Relaxed structures: SrTiO3

In SrTiO3, every Ti atom was replaced by Zr, Sn, Hf or Pb. Each began in the structure of SrTiO3, and the atoms and the lattice relaxed within its symmetry.

SrPbO3 (Pm-3m), unstable to distortion according to a learned potential, relaxed in LAK (VASP):
{"group": "Pm-3m", "cell": {"a": 4.277}, "sites": [["O", "3d", 0, 0, 0.5], ["Pb", "1a", 0, 0, 0], ["Sr", "1b", 0.5, 0.5, 0.5]]}

SrPbO3 (Pm-3m), held on the lattice of SrTiO3, relaxed in PBE (VASP):
{"group": "Pm-3m", "cell": {"a": 3.941}, "sites": [["O", "3d", 0, 0, 0.5], ["Pb", "1a", 0, 0, 0], ["Sr", "1b", 0.5, 0.5, 0.5]]}

SrPbO3 (Pm-3m), held on the lattice of SrTiO3, relaxed in PBEsol (GPAW):
{"group": "Pm-3m", "cell": {"a": 3.899}, "sites": [["O", "3d", 0, 0, 0.5], ["Pb", "1a", 0, 0, 0], ["Sr", "1b", 0.5, 0.5, 0.5]]}
